Relaxed structures: CsRbH2

Biaxial strain was applied to CsRbH2 in the (110) plane. Positive strain is tensile. The atoms and the rest of the lattice relaxed, so that the only stress is the imposed one.

CsRbH2 (P4/mmm), relaxed in PBEsol (VASP):
{"group": "P4/mmm", "cell": {"a": 3.631, "c": 7.274}, "sites": [["Cs", "1b", 0, 0, 0.5], ["H", "2h", 0.5, 0.5, 0.2409], ["Rb", "1a", 0, 0, 0]]}

CsRbH2 (P4/mmm), relaxed in AM05 (Quantum ESPRESSO):
{"group": "P4/mmm", "cell": {"a": 3.696, "c": 7.408}, "sites": [["Cs", "1b", 0, 0, 0.5], ["H", "2h", 0.5, 0.5, 0.2416], ["Rb", "1a", 0, 0, 0]]}

CsRbH2 (P4/mmm), relaxed in PBEsol+D3(BJ) (SIESTA):
{"group": "P4/mmm", "cell": {"a": 3.567, "c": 7.146}, "sites": [["Cs", "1b", 0, 0, 0.5], ["H", "2h", 0.5, 0.5, 0.2406], ["Rb", "1a", 0, 0, 0]]}

CsRbH2 (P4/mmm), -2.4% biaxial strain in the (110) plane, relaxed in PBEsol (VASP):
{"group": "Cmmm", "cell": {"a": 5.012, "b": 5.199, "c": 7.099}, "sites": [["Cs", "2d", 0, 0, 0.5], ["H", "4l", 0, 0.5, 0.2403], ["Rb", "2a", 0, 0, 0]]}

CsRbH2 (P4/mmm), -2.4% biaxial strain in the (110) plane, relaxed in AM05 (Quantum ESPRESSO):
{"group": "Cmmm", "cell": {"a": 5.102, "b": 5.291, "c": 7.23}, "sites": [["Cs", "2d", 0, 0, 0.5], ["H", "4l", 0, 0.5, 0.2412], ["Rb", "2a", 0, 0, 0]]}

CsRbH2 (P4/mmm), -2.4% biaxial strain in the (110) plane, relaxed in PBEsol+D3(BJ) (SIESTA):
{"group": "Cmmm", "cell": {"a": 4.924, "b": 5.101, "c": 6.974}, "sites": [["Cs", "2d", 0, 0, 0.5], ["H", "4l", 0, 0.5, 0.2401], ["Rb", "2a", 0, 0, 0]]}

CsRbH2 (P4/mmm), -1.2% biaxial strain in the (110) plane, relaxed in PBEsol (VASP):
{"group": "Cmmm", "cell": {"a": 5.074, "b": 5.167, "c": 7.187}, "sites": [["Cs", "2d", 0, 0, 0.5], ["H", "4l", 0, 0.5, 0.2406], ["Rb", "2a", 0, 0, 0]]}

CsRbH2 (P4/mmm), -1.2% biaxial strain in the (110) plane, relaxed in AM05 (Quantum ESPRESSO):
{"group": "Cmmm", "cell": {"a": 5.165, "b": 5.259, "c": 7.319}, "sites": [["Cs", "2d", 0, 0, 0.5], ["H", "4l", 0, 0.5, 0.2414], ["Rb", "2a", 0, 0, 0]]}

CsRbH2 (P4/mmm), -1.2% biaxial strain in the (110) plane, relaxed in PBEsol+D3(BJ) (SIESTA):
{"group": "Cmmm", "cell": {"a": 4.984, "b": 5.074, "c": 7.06}, "sites": [["Cs", "2d", 0, 0, 0.5], ["H", "4l", 0, 0.5, 0.2404], ["Rb", "2a", 0, 0, 0]]}

CsRbH2 (P4/mmm), +1.2% biaxial strain in the (110) plane, relaxed in PBEsol (VASP):
{"group": "Cmmm", "cell": {"a": 5.103, "b": 5.197, "c": 7.361}, "sites": [["Cs", "2d", 0, 0, 0.5], ["H", "4l", 0, 0.5, 0.2411], ["Rb", "2a", 0, 0, 0]]}

CsRbH2 (P4/mmm), +1.2% biaxial strain in the (110) plane, relaxed in AM05 (Quantum ESPRESSO):
{"group": "Cmmm", "cell": {"a": 5.196, "b": 5.29, "c": 7.497}, "sites": [["Cs", "2d", 0, 0, 0.5], ["H", "4l", 0, 0.5, 0.2417], ["Rb", "2a", 0, 0, 0]]}

CsRbH2 (P4/mmm), +1.2% biaxial strain in the (110) plane, relaxed in PBEsol+D3(BJ) (SIESTA):
{"group": "Cmmm", "cell": {"a": 5.014, "b": 5.105, "c": 7.232}, "sites": [["Cs", "2d", 0, 0, 0.5], ["H", "4l", 0, 0.5, 0.2408], ["Rb", "2a", 0, 0, 0]]}

CsRbH2 (P4/mmm), +2.4% biaxial strain in the (110) plane, relaxed in PBEsol (VASP):
{"group": "Cmmm", "cell": {"a": 5.071, "b": 5.258, "c": 7.448}, "sites": [["Cs", "2d", 0, 0, 0.5], ["H", "4l", 0, 0.5, 0.2413], ["Rb", "2a", 0, 0, 0]]}

CsRbH2 (P4/mmm), +2.4% biaxial strain in the (110) plane, relaxed in AM05 (Quantum ESPRESSO):
{"group": "Cmmm", "cell": {"a": 5.164, "b": 5.353, "c": 7.585}, "sites": [["Cs", "2d", 0, 0, 0.5], ["H", "4l", 0, 0.5, 0.2418], ["Rb", "2a", 0, 0, 0]]}

CsRbH2 (P4/mmm), +2.4% biaxial strain in the (110) plane, relaxed in PBEsol+D3(BJ) (SIESTA):
{"group": "Cmmm", "cell": {"a": 4.982, "b": 5.166, "c": 7.317}, "sites": [["Cs", "2d", 0, 0, 0.5], ["H", "4l", 0, 0.5, 0.241], ["Rb", "2a", 0, 0, 0]]}

CsRbH2 (P4/mmm), +2.4% biaxial strain in the (110) plane, other dimensions held, relaxed in PBEsol (VASP):
{"group": "Cmmm", "cell": {"a": 5.135, "b": 5.258, "c": 7.448}, "sites": [["Cs", "2d", 0, 0, 0.5], ["H", "4l", 0, 0.5, 0.2415], ["Rb", "2a", 0, 0, 0]]}

CsRbH2 (P4/mmm), +2.4% biaxial strain in the (110) plane, other dimensions held, relaxed in AM05 (Quantum ESPRESSO):
{"group": "Cmmm", "cell": {"a": 5.227, "b": 5.353, "c": 7.585}, "sites": [["Cs", "2d", 0, 0, 0.5], ["H", "4l", 0, 0.5, 0.242], ["Rb", "2a", 0, 0, 0]]}

CsRbH2 (P4/mmm), +2.4% biaxial strain in the (110) plane, other dimensions held, relaxed in PBEsol+D3(BJ) (SIESTA):
{"group": "Cmmm", "cell": {"a": 5.045, "b": 5.166, "c": 7.317}, "sites": [["Cs", "2d", 0, 0, 0.5], ["H", "4l", 0, 0.5, 0.2412], ["Rb", "2a", 0, 0, 0]]}
